Relaxed structures: HgTiO3

A uniaxial stress strained HgTiO3 along [1-100]. Positive strain is tensile. Indices refer to the conventional cell of the ordered crystal (R-3c). The atoms and the rest of the lattice relaxed, so that the only stress is the imposed one.

HgTiO3 (R-3c), unstable to distortion according to a learned potential, relaxed in PBEsol (VASP):
{"group": "R-3c", "cell": {"a": 5.375, "c": 13.63}, "sites": [["Hg", "6a", 0, 0, 0.25], ["O", "18e", 0, 0.4164, 0.75], ["Ti", "6b", 0, 0, 0]]}

HgTiO3 (R-3c), -2% uniaxial strain along [1-100], relaxed in PBEsol (VASP):
{"group": "C2/c", "cell": {"a": 9.124, "b": 5.414, "c": 5.481, "beta": 123.41}, "sites": [["Hg", "4e", 0, 0.2464, 0.75], ["O", "4e", 0, 0.1666, 0.25], ["O", "8f", 0.2086, 0.4589, 0.7506], ["Ti", "4d", 0.25, 0.25, 0.5]]}

HgTiO3 (R-3c), -1% uniaxial strain along [1-100], relaxed in PBEsol (VASP):
{"group": "C2/c", "cell": {"a": 9.217, "b": 5.395, "c": 5.491, "beta": 123.87}, "sites": [["Hg", "4e", 0, 0.2482, 0.75], ["O", "4e", 0, 0.1666, 0.25], ["O", "8f", 0.2085, 0.4583, 0.7505], ["Ti", "4d", 0.25, 0.25, 0.5]]}

HgTiO3 (R-3c), +1% uniaxial strain along [1-100], relaxed in PBEsol (VASP):
{"group": "C2/c", "cell": {"a": 9.403, "b": 5.356, "c": 5.514, "beta": 124.79}, "sites": [["Hg", "4e", 0, 0.2517, 0.75], ["O", "4e", 0, 0.1659, 0.25], ["O", "8f", 0.2077, 0.4585, 0.7489], ["Ti", "4d", 0.25, 0.25, 0.5]]}

HgTiO3 (R-3c), +2% uniaxial strain along [1-100], relaxed in PBEsol (VASP):
{"group": "C2/c", "cell": {"a": 9.496, "b": 5.337, "c": 5.526, "beta": 125.25}, "sites": [["Hg", "4e", 0, 0.2535, 0.75], ["O", "4e", 0, 0.1649, 0.25], ["O", "8f", 0.2069, 0.4594, 0.7471], ["Ti", "4d", 0.25, 0.25, 0.5]]}

HgTiO3 (R-3c), +2% uniaxial strain along [1-100], other dimensions held, relaxed in PBEsol (VASP):
{"group": "C2/c", "cell": {"a": 9.496, "b": 5.375, "c": 5.537, "beta": 124.87}, "sites": [["Hg", "4e", 0, 0.2522, 0.75], ["O", "4e", 0, 0.1655, 0.25], ["O", "8f", 0.2073, 0.4589, 0.7483], ["Ti", "4d", 0.25, 0.25, 0.5]]}
